ZnTaF6 (P312)

ZnTaF6 was derived from ZnNbF6 (P312) by replacing Nb by Ta.

Structure relaxed by r2SCAN in our DFT code. Relaxed separately: PBEsol (our DFT code), the machine-learned potential MACE-MPA-0 and r2SCAN+rVV10 (our DFT code).

Computing times, on virtual CPUs of a shared AMD EPYC server
Method | k-points | One run
r2SCAN (our DFT code) | 9×9×8 | 56 s on 1 CPU
PBEsol (our DFT code) | 9×9×8 | 38 s on 1 CPU
r2SCAN+rVV10 (our DFT code) | 9×9×8 | 28 s on 1 CPU
MACE-MPA-0 | n/a | under 1 s on 1 CPU
One run is the wall time to compute the 8-atom cell from scratch, at fixed geometry with those k-points, plus any analysis of its bands, orbitals and charges, which differs between methods.

The density of states is a broadened average over interpolated bands, and can be 20% or more from the value at the Fermi level itself. A review of the runs doubts the band gap, density of states and formation energy from r2SCAN (our DFT code), PBEsol (our DFT code) and r2SCAN+rVV10 (our DFT code), as a missing or small moment may come from starting with too little spin, or none.

data_ZnTaF6
_symmetry_space_group_name_H-M 'P312'
_symmetry_Int_Tables_number 149
_cell_length_a 4.95
_cell_length_b 4.95
_cell_length_c 4.806
_cell_angle_alpha 90
_cell_angle_beta 90
_cell_angle_gamma 120
loop_
_atom_site_label
_atom_site_fract_x
_atom_site_fract_y
_atom_site_fract_z
F1 0.0198 0.3391 0.2529
Zn1 0 0 0
Ta1 0.3333 0.6667 0.5

Property | Method and value
Formation energy (eV/atom) | r2SCAN gives −2.917, PBEsol gives −2.656, r2SCAN+rVV10 gives −2.941
Volume per atom (Å³) | r2SCAN gives 12.75, PBEsol gives 12.96, MACE-MPA-0 gives 14.55, r2SCAN+rVV10 gives 12.46
Bulk modulus (GPa) | PBEsol gives 44, MACE-MPA-0 gives 20
Density of states at E_F (states/eV per atom) | r2SCAN gives 1.36, PBEsol gives 1.14, r2SCAN+rVV10 gives 1.30
Shear modulus (GPa) | PBEsol gives 21, MACE-MPA-0 gives 9
Debye temperature from elasticity (K) | PBEsol gives 268, MACE-MPA-0 gives 181

It has no band gap in r2SCAN, and the states at the Fermi level are mainly Ta d. The hybrid HSE06 in our DFT code has no result, as its electronic state failed the program's own checks. The hybrid HSE06 in the program VASP has no result, as it failed a test of convergence.

At 0 K, r2SCAN finds no imaginary vibration at the zone centre, though MACE-MPA-0 finds it unstable, with imaginary vibration in a supercell of 64 atoms (down to 247i cm⁻¹).